Relaxed structures: Fe4Co

Films of Fe4Co with (001) faces were cut to different thicknesses. Each has the bulk's composition, and bare surfaces. Indices refer to the conventional cell of the ordered crystal (C2/c). On the hexagonal axes of the simpler crystal in which Fe and Co aren't told apart, (001) is of the type {11-23}. The in-plane lattice was held at the bulk's, and all atoms relaxed.

Fe4Co (C2/c), relaxed in PBEsol:
{"group": "C2/c", "cell": {"a": 10.589, "b": 4.203, "c": 4.554, "beta": 104.29}, "sites": [["Co", "4e", 0, 0.083, 0.75], ["Fe", "8f", 0.1013, 0.4165, 0.45], ["Fe", "8f", 0.1998, 0.0832, 0.147]]}

The (001) surface of Fe4Co (C2/c), 4.4 Å film, relaxed in PBEsol (doubtful):
10
Lattice="4.2034 0 0 -2.1017 5.2948 0 0 0 16.9718" pbc="T T F"
Fe 0.321 3.548 6.684
Fe -0.334 1.442 7.078
Co -1.737 4.439 7.392
Fe 1.79 2.236 7.81
Fe 0.324 5.293 8.156
Fe -0.324 3.047 8.816
Fe 0.312 0.81 9.161
Co 1.737 3.902 9.58
Fe 2.436 1.604 9.894
Fe -0.321 4.792 10.288

The (001) surface of Fe4Co (C2/c), 6.6 Å film, relaxed in PBEsol (doubtful):
15
Lattice="4.2034 0 0 -2.1017 5.2948 0 0 0 19.1783" pbc="T T F"
Fe 0.336 3.571 6.676
Fe -0.343 1.41 7.047
Co -1.747 4.441 7.378
Fe 1.793 2.216 7.807
Fe 0.339 5.29 8.214
Fe -0.375 3.065 8.731
Fe 0.359 0.841 9.128
Co 1.733 3.889 9.589
Fe 2.461 1.642 10.05
Fe -0.375 4.714 10.447
Fe 0.339 2.488 10.965
Fe 3.894 0.268 11.371
Co 2.456 3.337 11.8
Fe 1.758 1.074 12.131
Fe 0.336 4.208 12.502

The (001) surface of Fe4Co (C2/c), 8.8 Å film, relaxed in PBEsol (doubtful):
20
Lattice="4.2034 0 0 -2.1017 5.2948 0 0 0 21.3848" pbc="T T F"
Fe 0.338 3.588 6.683
Fe -0.339 1.406 7.05
Co -1.747 4.439 7.374
Fe 1.8 2.21 7.793
Fe 0.332 5.285 8.232
Fe -0.369 3.061 8.731
Fe 0.366 0.845 9.117
Co 1.741 3.878 9.592
Fe 2.449 1.651 10.043
Fe -0.349 4.736 10.462
Fe 0.349 2.48 10.923
Fe 3.856 0.271 11.342
Co 2.463 3.338 11.793
Fe 1.736 1.076 12.267
Fe 0.369 4.155 12.654
Fe -0.332 1.931 13.152
Fe -1.8 5.006 13.592
Co 1.747 2.777 14.01
Fe 2.44 0.516 14.335
Fe -0.338 3.628 14.702
